Trigonal YLa from first principles

This crystal was built from CaLa (P-3m1) by replacing Ca by Y.

We optimised the atoms and lattice with plane-wave r2SCAN in our DFT code, keeping the symmetry. For comparison we relaxed it with the hybrid HSE06 (our DFT code).

Computing times, on virtual CPUs of a shared AMD EPYC server
Method | k-points | One run
r2SCAN (our DFT code) | 11×11×3 | 32 s on 1 CPU
r2SCAN (VASP) | 11×11×3 | not given
r2SCAN+SOC (our DFT code) | 11×11×3 | 68 s on 1 CPU
r2SCAN-L (VASP) | 11×11×3 | not given
HSE06 (our DFT code) | 9×9×3 | 64 s on 4 CPUs
One run is the wall time to compute the 4-atom cell from scratch, at fixed geometry with those k-points, plus any analysis of its bands, orbitals and charges, which differs between methods.

The plasma energy is the unscreened one, from the bands' slopes on the Fermi surface, which was sampled on a fine grid of its own, and not on the k-mesh. It is not the plasmon's energy, which is shifted by transitions between bands. Among metals that have been measured, Drude fits to optical data mostly come within 10% of such values for simple and noble metals. They are up to about 40% lower for transition metals and their compounds, and lower still for strongly correlated ones. The mean over directions is a root mean square. The product ρλ of resistivity and mean free path follows from the Fermi surface alone, which was sampled on a fine grid of its own, and not on the k-mesh. It assumes one mean free path λ for all electrons, and gives neither ρ nor λ by itself. The smaller it is, the less resistivity a thin film's or wire's surfaces add. As a guide to real films it is rough: among metals that have been measured, fits to resistivity against thickness match it for some, and are larger for most, at times tenfold. The mean over directions is a harmonic one, and can be far from the value in any one direction: here the values in the basal plane and along c differ by a factor of up to 1.8. HSE06 tends to make a metal's bands too wide and its moments too large, so a GGA is often nearer to measurement.

{"space_group": "P-3m1 (No. 164)", "abc_angstrom": [3.729, 3.729, 11.871], "angles": [90, 90, 120], "sites": [["Y", "2d", 0.3333, 0.6667, 0.1186], ["La", "2d", 0.6667, 0.3333, 0.3661]]}

Property | r2SCAN | HSE06
Formation energy (eV/atom) | 0.024 | 0.016
Volume per atom (Å³) | 35.74 | 36.54
Drude plasma energy (mean over directions), in eV | 3.39 | n/a
Resistivity times mean free path, ρλ (mean over directions), in 10⁻¹⁶ Ω m² | 12.9 | n/a

It has no band gap in r2SCAN, and the states at the Fermi level are mainly La d and Y d. It has none in HSE06 either. The machine-learned potential PET-OMAD-S disagrees on the volume per atom, giving 32.65 Å³. PBEsol in our DFT code disagrees on the volume per atom, giving 32.84 Å³.

A sample of this composition has been made, with a cell that fits R-3m (Lundin, 1966).

At 0 K, PBEsol in our DFT code finds an imaginary vibration in a supercell of 128 atoms, which may only come from too few k-points, though HSE06 finds no imaginary vibration at the zone centre. In r2SCAN it is unstable against its elements.